Relaxed structures: Pd5Si

In Pd5Si, one Si atom in 6 was replaced by Al, Sb or Pb. All runs used one cell of 36 atoms, in which the atoms and the lattice relaxed.

Pd5Si (Cmcm), relaxed in r2SCAN+rVV10:
{"group": "Cmcm", "cell": {"a": 2.879, "b": 15.811, "c": 7.591}, "sites": [["Pd", "4a", 0, 0, 0], ["Pd", "4c", 0, 0.3912, 0.25], ["Pd", "4c", 0, 0.4301, 0.75], ["Pd", "8f", 0, 0.1794, 0.0538], ["Si", "4c", 0, 0.2343, 0.75]]}

Pd5Si (Cmcm), relaxed in HSEsol:
{"group": "Cmcm", "cell": {"a": 2.905, "b": 15.555, "c": 7.516}, "sites": [["Pd", "4a", 0, 0, 0], ["Pd", "4c", 0, 0.3888, 0.25], ["Pd", "4c", 0, 0.4304, 0.75], ["Pd", "8f", 0, 0.1795, 0.0546], ["Si", "4c", 0, 0.2357, 0.75]]}

Pd5Si (Cmcm), relaxed in HSE06:
{"group": "Cmcm", "cell": {"a": 2.962, "b": 15.609, "c": 7.587}, "sites": [["Pd", "4a", 0, 0, 0], ["Pd", "4c", 0, 0.3862, 0.25], ["Pd", "4c", 0, 0.4306, 0.75], ["Pd", "8f", 0, 0.18, 0.0557], ["Si", "4c", 0, 0.237, 0.75]]}

Al substituting for Si in Pd5Si (Cmcm), 1 in 6, relaxed in r2SCAN:
{"group": "Amm2", "cell": {"a": 7.695, "b": 8.664, "c": 15.782}, "sites": [["Al", "2b", 0.5, 0, 0.7612], ["Pd", "2a", 0, 0, 0.4301], ["Pd", "2a", 0, 0, 0.6088], ["Pd", "2b", 0.5, 0, 0.388], ["Pd", "2b", 0.5, 0, 0.5722], ["Pd", "4c", 0.1923, 0, 0.8209], ["Pd", "4c", 0.2521, 0, 0.9997], ["Pd", "4c", 0.3063, 0, 0.1811], ["Pd", "4d", 0, 0.1641, 0.1099], ["Pd", "4d", 0, 0.1673, 0.932], ["Pd", "4e", 0.5, 0.1672, 0.0707], ["Pd", "4e", 0.5, 0.1684, 0.892], ["Pd", "8f", 0.1961, 0.1679, 0.3209], ["Pd", "8f", 0.2517, 0.1654, 0.4996], ["Pd", "8f", 0.2958, 0.1698, 0.6773], ["Si", "2a", 0, 0, 0.2366], ["Si", "4d", 0, 0.1663, 0.7355], ["Si", "4e", 0.5, 0.1736, 0.264]]}

Al substituting for Si in Pd5Si (Cmcm), 1 in 6, relaxed in PBEsol:
{"group": "Amm2", "cell": {"a": 7.662, "b": 8.531, "c": 15.734}, "sites": [["Al", "2a", 0, 0, 0.7617], ["Pd", "2a", 0, 0, 0.3911], ["Pd", "2a", 0, 0, 0.5727], ["Pd", "2b", 0.5, 0, 0.4297], ["Pd", "2b", 0.5, 0, 0.6067], ["Pd", "4c", 0.1969, 0, 0.1799], ["Pd", "4c", 0.2481, 0, 0.9996], ["Pd", "4c", 0.3058, 0, 0.8215], ["Pd", "4d", 0, 0.1672, 0.0712], ["Pd", "4d", 0, 0.1683, 0.8941], ["Pd", "4e", 0.5, 0.1645, 0.1074], ["Pd", "4e", 0.5, 0.1675, 0.9313], ["Pd", "8f", 0.2063, 0.1696, 0.6768], ["Pd", "8f", 0.2485, 0.1656, 0.4998], ["Pd", "8f", 0.3012, 0.1675, 0.3216], ["Si", "2b", 0.5, 0, 0.2359], ["Si", "4d", 0, 0.1719, 0.2643], ["Si", "4e", 0.5, 0.1666, 0.7354]]}

Al substituting for Si in Pd5Si (Cmcm), 1 in 6, relaxed in r2SCAN+rVV10:
{"group": "Amm2", "cell": {"a": 7.675, "b": 8.596, "c": 15.732}, "sites": [["Al", "2b", 0.5, 0, 0.7612], ["Pd", "2a", 0, 0, 0.4299], ["Pd", "2a", 0, 0, 0.6079], ["Pd", "2b", 0.5, 0, 0.3891], ["Pd", "2b", 0.5, 0, 0.5723], ["Pd", "4c", 0.1935, 0, 0.8213], ["Pd", "4c", 0.252, 0, 0.9997], ["Pd", "4c", 0.3049, 0, 0.1806], ["Pd", "4d", 0, 0.1643, 0.109], ["Pd", "4d", 0, 0.1673, 0.9318], ["Pd", "4e", 0.5, 0.1672, 0.0709], ["Pd", "4e", 0.5, 0.1683, 0.8928], ["Pd", "8f", 0.1973, 0.1678, 0.3213], ["Pd", "8f", 0.2516, 0.1655, 0.4996], ["Pd", "8f", 0.2949, 0.1695, 0.6771], ["Si", "2a", 0, 0, 0.2365], ["Si", "4d", 0, 0.1663, 0.7357], ["Si", "4e", 0.5, 0.1731, 0.2639]]}

Al substituting for Si in Pd5Si (Cmcm), 1 in 6, relaxed in HSE06:
{"group": "Amm2", "cell": {"a": 7.655, "b": 8.816, "c": 15.629}, "sites": [["Al", "2b", 0.5, 0, 0.7599], ["Pd", "2a", 0, 0, 0.4305], ["Pd", "2a", 0, 0, 0.6122], ["Pd", "2b", 0.5, 0, 0.3841], ["Pd", "2b", 0.5, 0, 0.5719], ["Pd", "4c", 0.1908, 0, 0.8203], ["Pd", "4c", 0.2525, 0, 0.9995], ["Pd", "4c", 0.3079, 0, 0.1817], ["Pd", "4d", 0, 0.1637, 0.1134], ["Pd", "4d", 0, 0.1669, 0.9326], ["Pd", "4e", 0.5, 0.1671, 0.0705], ["Pd", "4e", 0.5, 0.1693, 0.8888], ["Pd", "8f", 0.1937, 0.1681, 0.3205], ["Pd", "8f", 0.2518, 0.1653, 0.4994], ["Pd", "8f", 0.2978, 0.1702, 0.6778], ["Si", "2a", 0, 0, 0.2383], ["Si", "4d", 0, 0.1663, 0.7368], ["Si", "4e", 0.5, 0.1735, 0.2624]]}

Sb substituting for Si in Pd5Si (Cmcm), 1 in 6, relaxed in r2SCAN:
{"group": "Amm2", "cell": {"a": 7.705, "b": 8.774, "c": 15.84}, "sites": [["Pd", "2a", 0, 0, 0.4314], ["Pd", "2a", 0, 0, 0.6111], ["Pd", "2b", 0.5, 0, 0.3923], ["Pd", "2b", 0.5, 0, 0.5733], ["Pd", "4c", 0.1818, 0, 0.8194], ["Pd", "4c", 0.2497, 0, 0.9991], ["Pd", "4c", 0.304, 0, 0.1793], ["Pd", "4d", 0, 0.1625, 0.1082], ["Pd", "4d", 0, 0.1694, 0.9316], ["Pd", "4e", 0.5, 0.1653, 0.0694], ["Pd", "4e", 0.5, 0.1779, 0.8953], ["Pd", "8f", 0.1961, 0.1651, 0.3211], ["Pd", "8f", 0.2505, 0.1648, 0.5004], ["Pd", "8f", 0.2916, 0.1775, 0.6759], ["Sb", "2b", 0.5, 0, 0.7629], ["Si", "2a", 0, 0, 0.2352], ["Si", "4d", 0, 0.1737, 0.7342], ["Si", "4e", 0.5, 0.1597, 0.2657]]}

Sb substituting for Si in Pd5Si (Cmcm), 1 in 6, relaxed in PBEsol:
{"group": "Amm2", "cell": {"a": 7.689, "b": 8.614, "c": 15.785}, "sites": [["Pd", "2a", 0, 0, 0.43], ["Pd", "2a", 0, 0, 0.6075], ["Pd", "2b", 0.5, 0, 0.394], ["Pd", "2b", 0.5, 0, 0.5729], ["Pd", "4c", 0.1841, 0, 0.8209], ["Pd", "4c", 0.2499, 0, 0.9997], ["Pd", "4c", 0.3011, 0, 0.1787], ["Pd", "4d", 0, 0.1631, 0.1065], ["Pd", "4d", 0, 0.1695, 0.9315], ["Pd", "4e", 0.5, 0.166, 0.0705], ["Pd", "4e", 0.5, 0.1752, 0.8974], ["Pd", "8f", 0.1992, 0.166, 0.3216], ["Pd", "8f", 0.2505, 0.165, 0.5001], ["Pd", "8f", 0.2889, 0.1752, 0.6751], ["Sb", "2b", 0.5, 0, 0.7629], ["Si", "2a", 0, 0, 0.2357], ["Si", "4d", 0, 0.1719, 0.7341], ["Si", "4e", 0.5, 0.1601, 0.2654]]}

Sb substituting for Si in Pd5Si (Cmcm), 1 in 6, relaxed in r2SCAN+rVV10:
{"group": "Amm2", "cell": {"a": 7.688, "b": 8.702, "c": 15.785}, "sites": [["Pd", "2a", 0, 0, 0.3929], ["Pd", "2a", 0, 0, 0.5731], ["Pd", "2b", 0.5, 0, 0.4309], ["Pd", "2b", 0.5, 0, 0.6098], ["Pd", "4c", 0.1974, 0, 0.1789], ["Pd", "4c", 0.25, 0, 0.9993], ["Pd", "4c", 0.3172, 0, 0.8201], ["Pd", "4d", 0, 0.1656, 0.0699], ["Pd", "4d", 0, 0.1767, 0.896], ["Pd", "4e", 0.5, 0.1628, 0.1075], ["Pd", "4e", 0.5, 0.1694, 0.9316], ["Pd", "8f", 0.2095, 0.1765, 0.6756], ["Pd", "8f", 0.2495, 0.1648, 0.5003], ["Pd", "8f", 0.3026, 0.1655, 0.3214], ["Sb", "2a", 0, 0, 0.7629], ["Si", "2b", 0.5, 0, 0.2355], ["Si", "4d", 0, 0.1598, 0.2654], ["Si", "4e", 0.5, 0.1732, 0.7342]]}

Sb substituting for Si in Pd5Si (Cmcm), 1 in 6, relaxed in HSE06:
{"group": "Amm2", "cell": {"a": 7.667, "b": 8.956, "c": 15.622}, "sites": [["Pd", "2a", 0, 0, 0.3891], ["Pd", "2a", 0, 0, 0.5751], ["Pd", "2b", 0.5, 0, 0.4337], ["Pd", "2b", 0.5, 0, 0.617], ["Pd", "4c", 0.1945, 0, 0.1794], ["Pd", "4c", 0.2504, 0, 0.9984], ["Pd", "4c", 0.3175, 0, 0.818], ["Pd", "4d", 0, 0.1645, 0.0686], ["Pd", "4d", 0, 0.1783, 0.8903], ["Pd", "4e", 0.5, 0.1617, 0.1111], ["Pd", "4e", 0.5, 0.1693, 0.9312], ["Pd", "8f", 0.2075, 0.1806, 0.6768], ["Pd", "8f", 0.2488, 0.1647, 0.5004], ["Pd", "8f", 0.3057, 0.1632, 0.3214], ["Sb", "2a", 0, 0, 0.7588], ["Si", "2b", 0.5, 0, 0.2363], ["Si", "4d", 0, 0.1603, 0.2639], ["Si", "4e", 0.5, 0.1754, 0.7371]]}

Pb substituting for Si in Pd5Si (Cmcm), 1 in 6, relaxed in r2SCAN:
{"group": "Amm2", "cell": {"a": 7.758, "b": 8.809, "c": 15.767}, "sites": [["Pb", "2a", 0, 0, 0.7626], ["Pd", "2a", 0, 0, 0.391], ["Pd", "2a", 0, 0, 0.5742], ["Pd", "2b", 0.5, 0, 0.4318], ["Pd", "2b", 0.5, 0, 0.6117], ["Pd", "4c", 0.1964, 0, 0.1793], ["Pd", "4c", 0.2477, 0, 0.9979], ["Pd", "4c", 0.3229, 0, 0.8196], ["Pd", "4d", 0, 0.1657, 0.0701], ["Pd", "4d", 0, 0.1852, 0.8972], ["Pd", "4e", 0.5, 0.1602, 0.1081], ["Pd", "4e", 0.5, 0.17, 0.9327], ["Pd", "8f", 0.2145, 0.1814, 0.6743], ["Pd", "8f", 0.2493, 0.1638, 0.5005], ["Pd", "8f", 0.304, 0.165, 0.3214], ["Si", "2b", 0.5, 0, 0.2364], ["Si", "4d", 0, 0.1603, 0.264], ["Si", "4e", 0.5, 0.1746, 0.735]]}

Pb substituting for Si in Pd5Si (Cmcm), 1 in 6, relaxed in PBEsol:
{"group": "Amm2", "cell": {"a": 7.74, "b": 8.62, "c": 15.748}, "sites": [["Pb", "2b", 0.5, 0, 0.7624], ["Pd", "2a", 0, 0, 0.4298], ["Pd", "2a", 0, 0, 0.6071], ["Pd", "2b", 0.5, 0, 0.3931], ["Pd", "2b", 0.5, 0, 0.5736], ["Pd", "4c", 0.1795, 0, 0.8214], ["Pd", "4c", 0.2517, 0, 0.9991], ["Pd", "4c", 0.3002, 0, 0.1788], ["Pd", "4d", 0, 0.1612, 0.1062], ["Pd", "4d", 0, 0.1704, 0.9325], ["Pd", "4e", 0.5, 0.1664, 0.0716], ["Pd", "4e", 0.5, 0.1802, 0.8997], ["Pd", "8f", 0.1998, 0.1664, 0.3219], ["Pd", "8f", 0.2509, 0.1642, 0.5001], ["Pd", "8f", 0.2824, 0.1781, 0.6734], ["Si", "2a", 0, 0, 0.2369], ["Si", "4d", 0, 0.1722, 0.7348], ["Si", "4e", 0.5, 0.1604, 0.264]]}

Pb substituting for Si in Pd5Si (Cmcm), 1 in 6, relaxed in r2SCAN+rVV10:
{"group": "Amm2", "cell": {"a": 7.741, "b": 8.719, "c": 15.733}, "sites": [["Pb", "2b", 0.5, 0, 0.7625], ["Pd", "2a", 0, 0, 0.4309], ["Pd", "2a", 0, 0, 0.6098], ["Pd", "2b", 0.5, 0, 0.3918], ["Pd", "2b", 0.5, 0, 0.5739], ["Pd", "4c", 0.1783, 0, 0.8204], ["Pd", "4c", 0.2523, 0, 0.9983], ["Pd", "4c", 0.3019, 0, 0.1789], ["Pd", "4d", 0, 0.1606, 0.1073], ["Pd", "4d", 0, 0.1701, 0.9328], ["Pd", "4e", 0.5, 0.1661, 0.0708], ["Pd", "4e", 0.5, 0.1829, 0.8981], ["Pd", "8f", 0.1976, 0.1657, 0.3217], ["Pd", "8f", 0.2507, 0.1639, 0.5003], ["Pd", "8f", 0.2844, 0.1798, 0.6739], ["Si", "2a", 0, 0, 0.2367], ["Si", "4d", 0, 0.1737, 0.7349], ["Si", "4e", 0.5, 0.1601, 0.2638]]}

Pb substituting for Si in Pd5Si (Cmcm), 1 in 6, relaxed in HSEsol:
{"group": "Amm2", "cell": {"a": 7.654, "b": 8.782, "c": 15.533}, "sites": [["Pb", "2a", 0, 0, 0.7607], ["Pd", "2a", 0, 0, 0.3899], ["Pd", "2a", 0, 0, 0.5745], ["Pd", "2b", 0.5, 0, 0.4325], ["Pd", "2b", 0.5, 0, 0.613], ["Pd", "4c", 0.1952, 0, 0.1793], ["Pd", "4c", 0.248, 0, 0.998], ["Pd", "4c", 0.3215, 0, 0.8198], ["Pd", "4d", 0, 0.1658, 0.0698], ["Pd", "4d", 0, 0.1837, 0.8952], ["Pd", "4e", 0.5, 0.1602, 0.1092], ["Pd", "4e", 0.5, 0.1699, 0.9327], ["Pd", "8f", 0.214, 0.1817, 0.6746], ["Pd", "8f", 0.2491, 0.1639, 0.5002], ["Pd", "8f", 0.3049, 0.1645, 0.3216], ["Si", "2b", 0.5, 0, 0.2366], ["Si", "4d", 0, 0.1616, 0.2636], ["Si", "4e", 0.5, 0.1736, 0.736]]}

Pb substituting for Si in Pd5Si (Cmcm), 1 in 6, relaxed in HSE06:
{"group": "Amm2", "cell": {"a": 7.712, "b": 8.973, "c": 15.609}, "sites": [["Pb", "2b", 0.5, 0, 0.7603], ["Pd", "2a", 0, 0, 0.4337], ["Pd", "2a", 0, 0, 0.6169], ["Pd", "2b", 0.5, 0, 0.3875], ["Pd", "2b", 0.5, 0, 0.5752], ["Pd", "4c", 0.1771, 0, 0.8183], ["Pd", "4c", 0.2524, 0, 0.9972], ["Pd", "4c", 0.3064, 0, 0.1798], ["Pd", "4d", 0, 0.1594, 0.1109], ["Pd", "4d", 0, 0.1698, 0.9324], ["Pd", "4e", 0.5, 0.1652, 0.0693], ["Pd", "4e", 0.5, 0.187, 0.8932], ["Pd", "8f", 0.193, 0.1634, 0.3213], ["Pd", "8f", 0.2509, 0.1638, 0.5004], ["Pd", "8f", 0.2876, 0.1839, 0.6753], ["Si", "2a", 0, 0, 0.2369], ["Si", "4d", 0, 0.1756, 0.7368], ["Si", "4e", 0.5, 0.1621, 0.2627]]}
